Relaxed structures: FeCoPt2

Films of FeCoPt2 with (100) faces were cut to different thicknesses. Each has the bulk's composition, and bare surfaces. Indices refer to the conventional cell of the ordered crystal (I4/mmm). On the tetragonal axes of the simpler crystal in which Fe and Co aren't told apart, (100) is of the type {110}. The in-plane lattice was held at the bulk's, and all atoms relaxed.

The (100) surface of FeCoPt2 (I4/mmm), 3.8 Å film, spin-polarized, relaxed in PBEsol:
8
Lattice="7.4199 0 0 0 3.7734 0 0 0 14.8866" pbc="T T F"
Pt 1.785 0 6.513
Pt 5.635 0 6.513
Fe 3.71 1.887 6.569
Co 0 1.887 6.77
Co 3.71 0 8.116
Fe 0 0 8.318
Pt 1.925 1.887 8.374
Pt 5.495 1.887 8.374

The (100) surface of FeCoPt2 (I4/mmm), 5.7 Å film, spin-polarized, relaxed in PBEsol:
12
Lattice="7.4199 0 0 0 3.7734 0 0 0 16.7732" pbc="T T F"
Pt 1.83 0 6.524
Pt 5.59 0 6.524
Co 0 1.887 6.556
Fe 3.71 1.887 6.576
Fe 0 0 8.387
Co 3.71 0 8.387
Pt 1.849 1.887 8.387
Pt 5.571 1.887 8.387
Pt 1.83 0 10.249
Pt 5.59 0 10.249
Co 0 1.887 10.217
Fe 3.71 1.887 10.197

The (100) surface of FeCoPt2 (I4/mmm), 7.5 Å film, spin-polarized, relaxed in PBEsol:
16
Lattice="7.4199 0 0 0 3.7734 0 0 0 18.6599" pbc="T T F"
Pt 1.797 0 6.53
Pt 5.623 0 6.53
Co 0 1.887 6.6
Fe 3.71 1.887 6.606
Co 3.71 0 8.256
Fe 0 0 8.359
Pt 1.856 1.887 8.395
Pt 5.564 1.887 8.395
Pt 1.854 0 10.265
Pt 5.566 0 10.265
Fe 3.71 1.887 10.301
Co 0 1.887 10.404
Fe 0 0 12.054
Co 3.71 0 12.06
Pt 1.913 1.887 12.13
Pt 5.506 1.887 12.13

The (100) surface of FeCoPt2 (I4/mmm), 9.4 Å film, spin-polarized, relaxed in PBEsol:
20
Lattice="7.4199 0 0 0 3.7734 0 0 0 20.5465" pbc="T T F"
Pt 1.785 0 6.528
Pt 5.635 0 6.528
Co 0 1.887 6.606
Fe 3.71 1.887 6.587
Co 3.71 0 8.26
Fe 0 0 8.397
Pt 1.869 1.887 8.397
Pt 5.55 1.887 8.397
Pt 1.885 0 10.273
Pt 5.535 0 10.273
Co 0 1.887 10.273
Fe 3.71 1.887 10.273
Fe 0 0 12.15
Pt 1.869 1.887 12.15
Pt 5.55 1.887 12.15
Co 3.71 0 12.286
Co 0 1.887 13.94
Pt 1.785 0 14.019
Pt 5.635 0 14.019
Fe 3.71 1.887 13.959
